Relaxed structures: CdZnSn2O6

In CdZnSn2O6, one Sn atom in 8 (site 1 of 2) was replaced by Al, Si or In. All runs used one cell of 40 atoms, in which the atoms and the lattice relaxed.

Al substituting for Sn (site 1 of 2) in CdZnSn2O6 (R3), 1 in 8, spin-polarized, relaxed in PBEsol (VASP):
{"group": "R3", "cell": {"a": 10.743, "c": 14.363}, "sites": [["Al", "3a", 0, 0, 0.156], ["Cd", "3a", 0, 0, 0.3656], ["Cd", "9b", 0.1669, 0.34, 0.7042], ["O", "9b", 0.0085, 0.8296, 0.5779], ["O", "9b", 0.0129, 0.3342, 0.5789], ["O", "9b", 0.0272, 0.1643, 0.0918], ["O", "9b", 0.0325, 0.6814, 0.0834], ["O", "9b", 0.1471, 0.4652, 0.0845], ["O", "9b", 0.1501, 0.1449, 0.2426], ["O", "9b", 0.1543, 0.0182, 0.7515], ["O", "9b", 0.1651, 0.677, 0.5779], ["Sn", "3a", 0, 0, 0.8499], ["Sn", "9b", 0.0016, 0.5018, 0.1525], ["Sn", "9b", 0.0085, 0.5038, 0.8499], ["Zn", "3a", 0, 0, 0.6358], ["Zn", "9b", 0.1664, 0.8298, 0.9693]]}

Si substituting for Sn (site 1 of 2) in CdZnSn2O6 (R3), 1 in 8, relaxed in PBEsol (VASP):
{"group": "R3", "cell": {"a": 10.696, "c": 14.439}, "sites": [["Cd", "3a", 0, 0, 0.375], ["Cd", "9b", 0.167, 0.3434, 0.7028], ["O", "9b", 0.0011, 0.8605, 0.2445], ["O", "9b", 0.0066, 0.8288, 0.5753], ["O", "9b", 0.0151, 0.3357, 0.5784], ["O", "9b", 0.0185, 0.1498, 0.1008], ["O", "9b", 0.0338, 0.6842, 0.0818], ["O", "9b", 0.1414, 0.4593, 0.0826], ["O", "9b", 0.1542, 0.0177, 0.751], ["O", "9b", 0.1626, 0.6741, 0.5772], ["Si", "3a", 0, 0, 0.1632], ["Sn", "3a", 0, 0, 0.8491], ["Sn", "9b", 0.0007, 0.5032, 0.1516], ["Sn", "9b", 0.01, 0.5027, 0.8483], ["Zn", "3a", 0, 0, 0.6363], ["Zn", "9b", 0.1695, 0.825, 0.9646]]}

In substituting for Sn (site 1 of 2) in CdZnSn2O6 (R3), 1 in 8, spin-polarized, relaxed in PBEsol (VASP):
{"group": "R3", "cell": {"a": 10.853, "c": 14.384}, "sites": [["Cd", "3a", 0, 0, 0.3609], ["Cd", "9b", 0.0005, 0.5004, 0.3714], ["In", "3a", 0, 0, 0.1455], ["O", "9b", 0.0018, 0.3445, 0.2449], ["O", "9b", 0.0127, 0.8334, 0.5799], ["O", "9b", 0.0299, 0.677, 0.0867], ["O", "9b", 0.0381, 0.1908, 0.0805], ["O", "9b", 0.1527, 0.473, 0.0869], ["O", "9b", 0.1541, 0.0193, 0.7525], ["O", "9b", 0.1615, 0.1575, 0.2451], ["O", "9b", 0.1689, 0.6808, 0.5791], ["Sn", "3a", 0, 0, 0.8499], ["Sn", "9b", 0.0002, 0.5021, 0.8508], ["Sn", "9b", 0.0009, 0.4988, 0.1538], ["Zn", "3a", 0, 0, 0.6353], ["Zn", "9b", 0.0033, 0.5017, 0.6378]]}
